Relaxed structures: Fe4PtNi

In Fe4PtNi, a fraction x of the Ni atoms was replaced by Pd. Every composition used one cell of 12 atoms with 2 of these sites, and the atoms and the lattice relaxed.

Fe4PtNi (P2/m), spin-polarized, relaxed in PBEsol (VASP):
{"group": "P2/m", "cell": {"a": 3.546, "b": 3.573, "c": 5.889, "beta": 107.49}, "sites": [["Fe", "2m", 0.333, 0, 0.666], ["Fe", "2n", 0.1672, 0.5, 0.3345], ["Ni", "1a", 0, 0, 0], ["Pt", "1e", 0.5, 0.5, 0]]}

Fe4PtPd (P2/m), spin-polarized, relaxed in PBEsol (VASP):
{"group": "P2/m", "cell": {"a": 3.695, "b": 3.699, "c": 5.884, "beta": 108.29}, "sites": [["Fe", "2m", 0.3301, 0, 0.66], ["Fe", "2n", 0.1697, 0.5, 0.3397], ["Pd", "1a", 0, 0, 0], ["Pt", "1e", 0.5, 0.5, 0]]}
